Relaxed structures: Sr3Ca3Zn2

The Ca and Sr atoms of Sr3Ca3Zn2 were arranged in different patterns on the sites that they share. All patterns used one cell of 16 atoms with 12 of these sites, and the atoms and the lattice relaxed.

Sr3Ca3Zn2 (Pmma), relaxed in r2SCAN (VASP):
{"group": "Pmma", "cell": {"a": 5.468, "b": 10.082, "c": 10.921}, "sites": [["Ca", "2e", 0.25, 0, 0.1108], ["Ca", "4k", 0.25, 0.322, 0.8821], ["Sr", "2e", 0.25, 0, 0.6396], ["Sr", "4k", 0.25, 0.3164, 0.3689], ["Zn", "2f", 0.25, 0.5, 0.1184], ["Zn", "2f", 0.25, 0.5, 0.6351]]}

Sr3Ca3Zn2 (Pmma), relaxed in PBEsol (VASP):
{"group": "Pmma", "cell": {"a": 5.381, "b": 9.828, "c": 10.747}, "sites": [["Ca", "2e", 0.25, 0, 0.1115], ["Ca", "4k", 0.25, 0.3196, 0.8817], ["Sr", "2e", 0.25, 0, 0.6387], ["Sr", "4k", 0.25, 0.3139, 0.3694], ["Zn", "2f", 0.25, 0.5, 0.119], ["Zn", "2f", 0.25, 0.5, 0.6347]]}

Sr3Ca3Zn2 (Pmm2), relaxed in PBEsol (VASP):
{"group": "Pmm2", "cell": {"a": 5.371, "b": 10.78, "c": 9.807}, "sites": [["Ca", "1a", 0, 0, 0.3186], ["Ca", "1b", 0, 0.5, 0.3197], ["Ca", "1b", 0, 0.5, 0.6772], ["Ca", "1c", 0.5, 0, 0.0071], ["Ca", "2g", 0, 0.2442, 0.004], ["Sr", "1a", 0, 0, 0.6876], ["Sr", "1d", 0.5, 0.5, 0.9995], ["Sr", "2h", 0.5, 0.2499, 0.3101], ["Sr", "2h", 0.5, 0.2518, 0.6885], ["Zn", "1c", 0.5, 0, 0.4941], ["Zn", "1d", 0.5, 0.5, 0.4983], ["Zn", "2g", 0, 0.2526, 0.4964]]}

Sr3Ca3Zn2 (P2/m), relaxed in PBEsol (VASP):
{"group": "P2/m", "cell": {"a": 9.836, "b": 5.365, "c": 10.76, "beta": 90.04}, "sites": [["Ca", "2m", 0.0089, 0, 0.2443], ["Ca", "2m", 0.3205, 0, 0.0023], ["Ca", "2n", 0.3207, 0.5, 0.2447], ["Sr", "1b", 0, 0.5, 0], ["Sr", "1f", 0, 0.5, 0.5], ["Sr", "2m", 0.3138, 0, 0.4976], ["Sr", "2n", 0.3128, 0.5, 0.7543], ["Zn", "1e", 0.5, 0.5, 0], ["Zn", "1h", 0.5, 0.5, 0.5], ["Zn", "2m", 0.4951, 0, 0.2429]]}

Sr3Ca3Zn2 (Pmmm), relaxed in r2SCAN (VASP):
{"group": "Pmmm", "cell": {"a": 5.488, "b": 9.993, "c": 10.972}, "sites": [["Ca", "1a", 0, 0, 0], ["Ca", "1c", 0, 0, 0.5], ["Ca", "2o", 0.5, 0.3209, 0], ["Ca", "2s", 0.5, 0, 0.2427], ["Sr", "2p", 0.5, 0.3132, 0.5], ["Sr", "4u", 0, 0.3113, 0.2455], ["Zn", "1e", 0, 0.5, 0], ["Zn", "1g", 0, 0.5, 0.5], ["Zn", "2t", 0.5, 0.5, 0.2424]]}

Sr3Ca3Zn2 (Pmmm), relaxed in PBEsol (VASP):
{"group": "Pmmm", "cell": {"a": 5.399, "b": 9.748, "c": 10.791}, "sites": [["Ca", "1a", 0, 0, 0], ["Ca", "1c", 0, 0, 0.5], ["Ca", "2o", 0.5, 0.318, 0], ["Ca", "2s", 0.5, 0, 0.2426], ["Sr", "2p", 0.5, 0.3103, 0.5], ["Sr", "4u", 0, 0.3091, 0.2457], ["Zn", "1e", 0, 0.5, 0], ["Zn", "1g", 0, 0.5, 0.5], ["Zn", "2t", 0.5, 0.5, 0.243]]}
